Relaxed structures: FeB

In FeB, one Fe atom in 12 was replaced by Li, Pb or Bi. All runs used one cell of 24 atoms, in which the atoms and the lattice relaxed.

Li substituting for Fe in FeB (Cmcm), 1 in 12, spin-polarized, relaxed in r2SCAN:
{"group": "Imm2", "cell": {"a": 5.831, "b": 8.714, "c": 7.584}, "sites": [["B", "2a", 0, 0, 0.3146], ["B", "2b", 0, 0.5, 0.8074], ["B", "4c", 0.2484, 0.5, 0.9428], ["B", "4d", 0, 0.1682, 0.8102], ["B", "4d", 0, 0.3314, 0.3045], ["B", "8e", 0.2482, 0.3296, 0.4391], ["Fe", "2b", 0, 0.5, 0.5192], ["Fe", "4c", 0.2469, 0, 0.7338], ["Fe", "4d", 0, 0.1659, 0.5211], ["Fe", "4d", 0, 0.332, 0.0205], ["Fe", "8e", 0.2487, 0.3358, 0.7276], ["Li", "2a", 0, 0, 0.0262]]}

Li substituting for Fe in FeB (Cmcm), 1 in 12, spin-polarized, relaxed in PBEsol:
{"group": "Imm2", "cell": {"a": 5.9, "b": 8.47, "c": 7.373}, "sites": [["B", "2a", 0, 0, 0.3165], ["B", "2b", 0, 0.5, 0.7957], ["B", "4c", 0.249, 0.5, 0.9482], ["B", "4d", 0, 0.1719, 0.8052], ["B", "4d", 0, 0.3381, 0.2986], ["B", "8e", 0.2488, 0.3315, 0.4441], ["Fe", "2b", 0, 0.5, 0.511], ["Fe", "4c", 0.2344, 0, 0.7389], ["Fe", "4d", 0, 0.1709, 0.5195], ["Fe", "4d", 0, 0.335, 0.0119], ["Fe", "8e", 0.2392, 0.1642, 0.2322], ["Li", "2a", 0, 0, 0.0272]]}

Li substituting for Fe in FeB (Cmcm), 1 in 12, spin-polarized, relaxed in HSE06 (doubtful):
{"group": "Imm2", "cell": {"a": 5.882, "b": 8.909, "c": 7.755}, "sites": [["B", "2a", 0, 0, 0.3137], ["B", "2b", 0, 0.5, 0.8092], ["B", "4c", 0.2497, 0, 0.4359], ["B", "4d", 0, 0.1674, 0.8201], ["B", "4d", 0, 0.3287, 0.3129], ["B", "8e", 0.2475, 0.3299, 0.433], ["Fe", "2b", 0, 0.5, 0.5225], ["Fe", "4c", 0.2499, 0, 0.7277], ["Fe", "4d", 0, 0.1653, 0.526], ["Fe", "4d", 0, 0.3332, 0.0254], ["Fe", "8e", 0.2468, 0.3336, 0.725], ["Li", "2a", 0, 0, 0.0269]]}

Bi substituting for Fe in FeB (Cmcm), 1 in 12, spin-polarized, relaxed in r2SCAN:
{"group": "Imm2", "cell": {"a": 5.947, "b": 9.134, "c": 7.776}, "sites": [["B", "2a", 0, 0, 0.9489], ["B", "2b", 0, 0.5, 0.4023], ["B", "4c", 0.2424, 0, 0.8098], ["B", "4d", 0, 0.1652, 0.4454], ["B", "4d", 0, 0.3178, 0.9467], ["B", "8e", 0.2394, 0.1822, 0.3172], ["Bi", "2b", 0, 0.5, 0.7094], ["Fe", "2a", 0, 0, 0.237], ["Fe", "4c", 0.2499, 0, 0.5212], ["Fe", "4d", 0, 0.158, 0.732], ["Fe", "4d", 0, 0.3344, 0.2253], ["Fe", "8e", 0.2451, 0.1683, 0.0182]]}

Bi substituting for Fe in FeB (Cmcm), 1 in 12, spin-polarized, relaxed in PBEsol (doubtful: it relaxed to a cell whose proportions differ from the given one's by over 8%):
{"group": "Imm2", "cell": {"a": 6.171, "b": 8.727, "c": 7.369}, "sites": [["B", "2a", 0, 0, 0.9507], ["B", "2b", 0, 0.5, 0.3838], ["B", "4c", 0.2424, 0, 0.7961], ["B", "4d", 0, 0.1597, 0.4574], ["B", "4d", 0, 0.3092, 0.9637], ["B", "8e", 0.2376, 0.1809, 0.3128], ["Bi", "2b", 0, 0.5, 0.7088], ["Fe", "2a", 0, 0, 0.2413], ["Fe", "4c", 0.2292, 0.5, 0.0118], ["Fe", "4d", 0, 0.1588, 0.7394], ["Fe", "4d", 0, 0.3164, 0.234], ["Fe", "8e", 0.2465, 0.3355, 0.5148]]}

Bi substituting for Fe in FeB (Cmcm), 1 in 12, spin-polarized, relaxed in HSE06 (doubtful):
{"group": "Imm2", "cell": {"a": 5.991, "b": 9.454, "c": 8.007}, "sites": [["B", "2a", 0, 0, 0.9388], ["B", "2b", 0, 0.5, 0.3956], ["B", "4c", 0.2427, 0, 0.822], ["B", "4d", 0, 0.1663, 0.4336], ["B", "4d", 0, 0.3249, 0.9343], ["B", "8e", 0.2453, 0.1779, 0.3277], ["Bi", "2b", 0, 0.5, 0.6994], ["Fe", "2a", 0, 0, 0.2345], ["Fe", "4c", 0.2477, 0, 0.5299], ["Fe", "4d", 0, 0.1603, 0.7233], ["Fe", "4d", 0, 0.3316, 0.2195], ["Fe", "8e", 0.2396, 0.173, 0.024]]}
